Monoclinic BaSrAg4Al2 from first principles

This crystal was built from BaZn2Al (Cmcm) by replacing Zn by Ag, then making a 2 + 2 superlattice of Ba and Sr (001) planes (on the ordered crystal's own axes).

The geometry is from r2SCAN (VASP, 520 eV cutoff) under symmetry constraints. Values from PBEsol (VASP) and the machine-learned potential PET-OMat-S follow a separate relaxation.

Computing times, on virtual CPUs of a shared Intel Xeon server
Method | k-points | One run
r2SCAN (VASP) | 7×7×2 | not given
r2SCAN (GPAW) | 7×7×2 | 12 min on 8 CPUs
PBEsol (VASP) | 7×7×2 | not given
mBEEF (VASP) | 7×7×2 | not given
PET-OMat-S | n/a | under 1 s on 1 CPU
One run is the wall time to compute the 16-atom cell from scratch, at fixed geometry with those k-points, plus any analysis of its bands, orbitals and charges, which differs between methods.

The density of states is a broadened average over interpolated bands, and can be 20% or more from the value at the Fermi level itself.

Property | r2SCAN | PBEsol | PET-OMat-S
Formation energy (eV/atom) | −0.210 | −0.211 | −0.228
Volume per atom (Å³) | 25.08 | 24.03 | 25.50
Bulk modulus (GPa) | n/a | n/a | 36
Density of states within 0.4 eV of E_F (states/eV per atom) | 0.53 | 0.56 | n/a

It has no band gap in r2SCAN.

At 0 K, PET-OMat-S finds a vibration that is very soft or unstable.

data_BaSrAg4Al2
_symmetry_space_group_name_H-M 'C2/m'
_symmetry_Int_Tables_number 12
_cell_length_a 12.114
_cell_length_b 4.334
_cell_length_c 15.286
_cell_angle_alpha 90
_cell_angle_beta 90.32
_cell_angle_gamma 90
loop_
_atom_site_label
_atom_site_fract_x
_atom_site_fract_y
_atom_site_fract_z
Al1 0.2248 0 0.378
Al2 0.7649 0 0.1279
Ag1 0.6714 0 0.2845
Ag2 0.3186 0 0.2224
Ag3 0.33 0 0.5293
Ag4 0.3189 0 0.0335
Sr1 0.0546 0 0.6231
Ba1 0.0426 0 0.1257